Tetragonal SrMg2PtIn from first principles

The starting structure is a calculated one from the Open Quantum Materials Database.

Method
Structure relaxed by r2SCAN in our DFT code. Relaxed separately: PBEsol (our DFT code).

Computing times, on virtual CPUs of a shared AMD EPYC server
Method | k-points | One run
r2SCAN (our DFT code) | 9×9×9 | 66 s on 1 CPU
PBEsol (our DFT code) | 9×9×9 | 32 s on 1 CPU
r2SCAN+SOC (VASP) | 9×9×9 | not given
OFR2 (VASP) | 9×9×9 | not given
HSE06 (our DFT code) | 7×7×7 | 66 s on 4 CPUs
One run is the wall time to compute the 5-atom cell from scratch, at fixed geometry with those k-points, plus any analysis of its bands, orbitals and charges, which differs between methods.

The plasma energy is the unscreened one, from the bands' slopes on the Fermi surface, which was sampled on a fine grid of its own, and not on the k-mesh. It is not the plasmon's energy, which is shifted by transitions between bands. Among metals that have been measured, Drude fits to optical data mostly come within 10% of such values for simple and noble metals. They are up to about 40% lower for transition metals and their compounds, and lower still for strongly correlated ones. The mean over directions is a root mean square. Spin-orbit coupling can matter with Pt: in tests on metals with 5d elements, it lowered the plasma energy by 5% typically and 17% at most. The resistivity is only the part that phonons cause in a perfect, ordered crystal, by the Boltzmann equation with harmonic phonons and no thermal expansion. In tests, half of 74 compounds measured 1.1 to 2 times r2SCAN's value, or 1.2 to 2.1 times PBEsol's, in part from their defects. A quarter measured more, carbides often several times as much, and a few about a third less than was computed. Spin-orbit coupling is left out, and can matter with Pt: in tests with Ta, W, Re, Ir and Pt, leaving it out put the resistivity 4 to 36% low. The mean over directions is the inverse of the mean conductivity, and is near a polycrystal's value.

Structure
data_SrMg2PtIn
_symmetry_space_group_name_H-M 'I4mm'
_symmetry_Int_Tables_number 107
_cell_length_a 4.43
_cell_length_b 4.43
_cell_length_c 12.61
_cell_angle_alpha 90
_cell_angle_beta 90
_cell_angle_gamma 90
loop_
_atom_site_label
_atom_site_fract_x
_atom_site_fract_y
_atom_site_fract_z
Mg1 0 0.5 0.2764
Sr1 0 0 0
In1 0 0 0.6147
Pt1 0 0 0.3987

Stability
At 0 K, r2SCAN finds no imaginary vibration in a supercell of 135 atoms.

Properties
Formation energy (eV/atom): r2SCAN gives −0.593, PBEsol gives −0.509
Volume per atom (Å³): r2SCAN gives 24.74, PBEsol gives 24.21
Resistivity from phonons at 300 K (mean over directions), in μΩ cm: r2SCAN gives 15.2, PBEsol gives 14.7
Drude plasma energy (mean over directions), in eV: r2SCAN gives 5.63, PBEsol gives 5.58

It has no band gap in r2SCAN. It has none in HSE06 either.